Relaxed structures: MnCoFe6Pd2Ni2

In MnCoFe6Pd2Ni2, a fraction x of the Fe atoms was replaced by Pt. Every composition used one cell of 12 atoms with 6 of these sites, and the atoms and the lattice relaxed.

MnCoFe6Pd2Ni2 (Pm), spin-polarized, relaxed in PBEsol (doubtful):
{"group": "Pm", "cell": {"a": 4.422, "b": 2.546, "c": 12.384, "beta": 90.25}, "sites": [["Co", "1b", 0.5037, 0.5, 0.0009], ["Fe", "1a", 0.3329, 0, 0.6602], ["Fe", "1a", 0.3436, 0, 0.1597], ["Fe", "1a", 0.6642, 0, 0.8353], ["Fe", "1a", 0.6736, 0, 0.3331], ["Fe", "1a", 0.9918, 0, 0.5061], ["Fe", "1a", 0.9941, 0, 0.0059], ["Mn", "1b", 0.5052, 0.5, 0.5011], ["Ni", "1b", 0.8224, 0.5, 0.6652], ["Ni", "1b", 0.8319, 0.5, 0.1666], ["Pd", "1b", 0.1633, 0.5, 0.8322], ["Pd", "1b", 0.1734, 0.5, 0.3337]]}

MnCoFe4Pt2Pd2Ni2 (Pm), spin-polarized, relaxed in r2SCAN:
{"group": "Pm", "cell": {"a": 4.483, "b": 2.735, "c": 12.865, "beta": 92.58}, "sites": [["Co", "1b", 0.5558, 0.5, 0.0094], ["Fe", "1a", 0.0161, 0, 0.9901], ["Fe", "1a", 0.6136, 0, 0.1679], ["Fe", "1a", 0.7013, 0, 0.6698], ["Fe", "1a", 0.9643, 0, 0.4996], ["Mn", "1b", 0.4865, 0.5, 0.4972], ["Ni", "1b", 0.7959, 0.5, 0.3308], ["Ni", "1b", 0.8836, 0.5, 0.8351], ["Pd", "1b", 0.1069, 0.5, 0.1549], ["Pd", "1b", 0.1959, 0.5, 0.6649], ["Pt", "1a", 0.2896, 0, 0.3361], ["Pt", "1a", 0.3905, 0, 0.8441]]}

MnCoFe2Pt4Pd2Ni2 (Pm), spin-polarized, relaxed in r2SCAN:
{"group": "Pm", "cell": {"a": 4.67, "b": 2.732, "c": 12.913, "beta": 90.29}, "sites": [["Co", "1b", 0.5335, 0.5, 0.9997], ["Fe", "1a", 0.9773, 0, 0.9949], ["Fe", "1a", 0.9932, 0, 0.4975], ["Mn", "1b", 0.5046, 0.5, 0.4985], ["Ni", "1b", 0.8296, 0.5, 0.3373], ["Ni", "1b", 0.8334, 0.5, 0.8387], ["Pd", "1b", 0.1658, 0.5, 0.1561], ["Pd", "1b", 0.1691, 0.5, 0.6637], ["Pt", "1a", 0.3187, 0, 0.3391], ["Pt", "1a", 0.3337, 0, 0.846], ["Pt", "1a", 0.6674, 0, 0.1637], ["Pt", "1a", 0.6737, 0, 0.6648]]}

MnCoFePt5Pd2Ni2 (Pm), spin-polarized, relaxed in r2SCAN:
{"group": "Pm", "cell": {"a": 4.704, "b": 2.733, "c": 13.05, "beta": 90.6}, "sites": [["Co", "1b", 0.4914, 0.5, 0.0013], ["Fe", "1a", 0.9969, 0, 0.4964], ["Mn", "1b", 0.5109, 0.5, 0.4994], ["Ni", "1b", 0.8334, 0.5, 0.3406], ["Ni", "1b", 0.8356, 0.5, 0.8334], ["Pd", "1b", 0.1598, 0.5, 0.1663], ["Pd", "1b", 0.1748, 0.5, 0.6582], ["Pt", "1a", 0.3278, 0, 0.3423], ["Pt", "1a", 0.3493, 0, 0.838], ["Pt", "1a", 0.66, 0, 0.1676], ["Pt", "1a", 0.6803, 0, 0.6643], ["Pt", "1a", 0.9798, 0, 0.9924]]}

MnCoPt6Pd2Ni2 (Pm), spin-polarized, relaxed in r2SCAN:
{"group": "Pm", "cell": {"a": 4.674, "b": 2.752, "c": 13.242, "beta": 91.3}, "sites": [["Co", "1b", 0.4952, 0.5, 0.0003], ["Mn", "1b", 0.4914, 0.5, 0.5011], ["Ni", "1b", 0.8319, 0.5, 0.8369], ["Ni", "1b", 0.8395, 0.5, 0.3332], ["Pd", "1b", 0.1684, 0.5, 0.6667], ["Pd", "1b", 0.1718, 0.5, 0.1628], ["Pt", "1a", 0.3462, 0, 0.8396], ["Pt", "1a", 0.3471, 0, 0.3359], ["Pt", "1a", 0.6723, 0, 0.167], ["Pt", "1a", 0.6724, 0, 0.6705], ["Pt", "1a", 0.9819, 0, 0.9931], ["Pt", "1a", 0.9819, 0, 0.493]]}
